Tetragonal PtAuAg2 from first principles

The starting structure is a calculated one from the Alexandria database (agm003166394).

Our DFT code relaxed the cell in r2SCAN, with our DFT code's soft PAW datasets, plane waves to 500 eV, Gaussian smearing of 0.1 eV. A copy was also relaxed with the hybrid HSE06 (our DFT code).

Computing times, on virtual CPUs of a shared AMD EPYC server
Method | k-points | One run
r2SCAN (our DFT code) | 14×14×5 | 53 s on 1 CPU
MS0 (VASP) | 14×14×5 | not given
r2SCAN+SOC (our DFT code) | 14×14×5 | 90 s on 1 CPU
HSE06 (our DFT code) | 11×11×4 | 40 s on 4 CPUs
One run is the wall time to compute the 4-atom cell from scratch, at fixed geometry with those k-points, plus any analysis of its bands, orbitals and charges, which differs between methods.

The plasma energy is the unscreened one, from the bands' slopes on the Fermi surface, which was sampled on a fine grid of its own, and not on the k-mesh. It is not the plasmon's energy, which is shifted by transitions between bands. Among metals that have been measured, Drude fits to optical data mostly come within 10% of such values for simple and noble metals. They are up to about 40% lower for transition metals and their compounds, and lower still for strongly correlated ones. The mean over directions is a root mean square. Spin-orbit coupling can matter with Au and Pt: in tests on metals with 5d elements, it lowered the plasma energy by 5% typically and 17% at most. The resistivity is only the part that phonons cause in a perfect, ordered crystal, by the Boltzmann equation with harmonic phonons and no thermal expansion. In tests, half of 74 compounds measured 1.1 to 2 times r2SCAN's value, or 1.2 to 2.1 times PBEsol's, in part from their defects. A quarter measured more, carbides often several times as much, and a few about a third less than was computed. Spin-orbit coupling is left out, and can matter with Au or Pt: in tests with Ta, W, Re, Ir and Pt, leaving it out put the resistivity 4 to 36% low. The mean over directions is the inverse of the mean conductivity, and is near a polycrystal's value. HSE06 tends to make a metal's bands too wide and its moments too large, so a GGA is often nearer to measurement.

data_PtAuAg2
_symmetry_space_group_name_H-M 'P4mm'
_symmetry_Int_Tables_number 99
_cell_length_a 2.845
_cell_length_b 2.845
_cell_length_c 8.252
_cell_angle_alpha 90
_cell_angle_beta 90
_cell_angle_gamma 90
loop_
_atom_site_label
_atom_site_fract_x
_atom_site_fract_y
_atom_site_fract_z
Ag1 0 0 0.4985
Ag2 0.5 0.5 0.2437
Pt1 0 0 0.0002
Au1 0.5 0.5 0.7538

Formation energy (eV/atom): r2SCAN gives −0.015, HSE06 gives −0.018
Volume per atom (Å³): r2SCAN gives 16.70, HSE06 gives 16.83
Resistivity from phonons at 300 K (mean over directions), in μΩ cm: r2SCAN gives 4.0
Drude plasma energy (mean over directions), in eV: r2SCAN gives 7.23

It has no band gap in r2SCAN. It has none in HSE06 either.

At 0 K, r2SCAN finds no imaginary vibration in a supercell of 200 atoms.